Relaxed structures: VAl

One point defect at a time was put into VAl: V vacancy; Al-on-V antisite. The perfect cell has 36 atoms. Its lattice was held, and the atoms relaxed.

A neutral V vacancy in VAl (P-6m2), 36-atom cell, relaxed in PBEsol (VASP):
{"group": "P-6m2", "cell": {"a": 8.195, "c": 8.749}, "sites": [["Al", "6n", 0.1104, 0.2207, 0.2435], ["Al", "6n", 0.1121, 0.5561, 0.2561], ["Al", "6n", 0.4434, 0.2217, 0.2508], ["V", "1b", 0, 0, 0.5], ["V", "1c", "1/3", "2/3", 0], ["V", "1d", "1/3", "2/3", 0.5], ["V", "1e", "2/3", "1/3", 0], ["V", "1f", "2/3", "1/3", 0.5], ["V", "6l", 0.0035, 0.3526, 0], ["V", "6m", 0.0011, 0.3305, 0.5]]}

A neutral Al-on-V antisite in VAl (P-6m2), 36-atom cell, relaxed in PBEsol (VASP):
{"group": "P-6m2", "cell": {"a": 8.195, "c": 8.749}, "sites": [["Al", "1a", 0, 0, 0], ["Al", "6n", 0.1112, 0.5556, 0.2487], ["Al", "6n", 0.1121, 0.2242, 0.2564], ["Al", "6n", 0.4442, 0.2221, 0.2491], ["V", "1b", 0, 0, 0.5], ["V", "1c", "1/3", "2/3", 0], ["V", "1d", "1/3", "2/3", 0.5], ["V", "1e", "2/3", "1/3", 0], ["V", "1f", "2/3", "1/3", 0.5], ["V", "6l", 0.0038, 0.3323, 0], ["V", "6m", 0.3392, 0.0017, 0.5]]}
